Relaxed structures: LaAu2ZnGa

Films of LaAu2ZnGa with (100) faces were cut to different thicknesses. Each has the bulk's composition, and bare surfaces. The in-plane lattice was held at the bulk's, and all atoms relaxed.

LaAu2ZnGa (I-4m2), relaxed in r2SCAN+SOC:
{"group": "I-4m2", "cell": {"a": 4.343, "c": 11.061}, "sites": [["Au", "4e", 0, 0, 0.3767], ["Ga", "2d", 0, 0.5, 0.75], ["La", "2a", 0, 0, 0], ["Zn", "2c", 0, 0.5, 0.25]]}

The (100) surface of LaAu2ZnGa (I-4m2), 4.3 Å film, relaxed in r2SCAN:
10
Lattice="4.3497 0 0 0 11.1022 0 0 0 15.1568" pbc="T T F"
Zn 0 2.832 6.268
Au 2.175 1.36 6.396
Ga 0 8.233 6.394
Au 2.175 9.618 6.573
La 2.175 5.711 6.908
La 0 0.16 8.249
Au 0 4.067 8.583
Ga 2.175 2.682 8.763
Au 0 6.911 8.761
Zn 2.175 8.383 8.888

The (100) surface of LaAu2ZnGa (I-4m2), 4.3 Å film, relaxed in PBEsol:
10
Lattice="4.3124 0 0 0 11.0163 0 0 0 15.1568" pbc="T T F"
Au 2.156 1.333 6.359
Zn 0 2.796 6.365
Ga 0 8.168 6.48
Au 2.156 9.586 6.529
La 2.156 5.658 6.967
La 0 0.15 8.19
Au 0 4.078 8.627
Ga 2.156 2.66 8.677
Au 0 6.841 8.798
Zn 2.156 8.304 8.792

The (100) surface of LaAu2ZnGa (I-4m2), 6.5 Å film, relaxed in r2SCAN:
15
Lattice="4.3497 0 0 0 11.1022 0 0 0 17.3136" pbc="T T F"
Ga 0 8.279 6.267
Au 2.175 9.624 6.463
Zn 0 2.713 6.606
La 2.175 5.743 6.731
Au 2.175 1.259 6.761
Ga 2.175 2.959 8.657
Au 0 4.33 8.657
Au 0 7.062 8.657
Zn 2.175 8.314 8.657
La 0 10.916 8.657
Au 2.175 1.259 10.553
La 2.175 5.743 10.583
Zn 0 2.713 10.707
Au 2.175 9.624 10.85
Ga 0 8.279 11.047

The (100) surface of LaAu2ZnGa (I-4m2), 6.5 Å film, relaxed in PBEsol:
15
Lattice="4.3124 0 0 0 11.0163 0 0 0 17.3136" pbc="T T F"
Ga 0 8.193 6.215
Au 2.156 9.529 6.429
Zn 0 2.653 6.691
Au 2.156 1.2 6.829
La 2.156 5.752 6.753
Ga 2.156 2.978 8.657
Au 0 4.362 8.657
Au 0 7.059 8.657
Zn 2.156 8.3 8.657
La 0 10.776 8.657
Au 2.156 1.2 10.484
Zn 0 2.653 10.623
La 2.156 5.752 10.56
Au 2.156 9.529 10.885
Ga 0 8.193 11.099

The (100) surface of LaAu2ZnGa (I-4m2), 8.6 Å film, relaxed in r2SCAN:
20
Lattice="4.3497 0 0 0 11.1022 0 0 0 19.4705" pbc="T T F"
Ga 0 8.248 6.335
Au 2.175 1.156 6.65
Zn 0 2.568 6.572
Au 2.175 9.514 6.613
La 2.175 5.927 6.742
Au 0 4.346 8.385
Ga 2.175 2.904 8.557
La 0 10.968 8.667
Au 0 7.044 8.795
Zn 2.175 8.387 8.981
Zn 0 2.836 10.489
Au 2.175 1.493 10.675
La 2.175 5.417 10.803
Ga 0 8.455 10.913
Au 2.175 9.897 11.085
La 0 0.376 12.728
Au 0 6.707 12.821
Au 0 3.963 12.858
Zn 2.175 8.12 12.899
Ga 2.175 2.697 13.135

The (100) surface of LaAu2ZnGa (I-4m2), 8.6 Å film, relaxed in PBEsol:
20
Lattice="4.3124 0 0 0 11.0163 0 0 0 19.4705" pbc="T T F"
Ga 0 8.173 6.36
Zn 0 2.515 6.612
Au 2.156 9.433 6.633
Au 2.156 1.113 6.683
La 2.156 5.9 6.786
Au 0 4.339 8.376
Ga 2.156 2.898 8.535
La 0 10.874 8.69
Au 0 7.002 8.817
Zn 2.156 8.343 8.998
Zn 0 2.835 10.472
Au 2.156 1.494 10.654
La 2.156 5.366 10.781
Ga 0 8.406 10.936
Au 2.156 9.847 11.095
La 0 0.392 12.684
Au 0 3.925 12.838
Au 0 6.621 12.787
Zn 2.156 8.023 12.859
Ga 2.156 2.665 13.11

The (100) surface of LaAu2ZnGa (I-4m2), 8.6 Å film, relaxed in r2SCAN+SOC:
20
Lattice="4.3412 0 0 0 11.0689 0 0 0 19.4705" pbc="T T F"
Ga 0 8.231 6.354
Zn 0 2.572 6.565
Au 2.171 9.499 6.609
Au 2.171 1.163 6.653
La 2.171 5.891 6.74
Au 0 4.322 8.408
Ga 2.171 2.889 8.564
La 0 10.944 8.66
Au 0 7.013 8.788
Zn 2.171 8.355 8.958
Zn 0 2.821 10.513
Au 2.171 1.479 10.683
La 2.171 5.409 10.81
Ga 0 8.423 10.906
Au 2.171 9.857 11.062
La 0 0.356 12.731
Au 0 6.697 12.817
Au 0 3.965 12.861
Zn 2.171 8.107 12.906
Ga 2.171 2.697 13.117
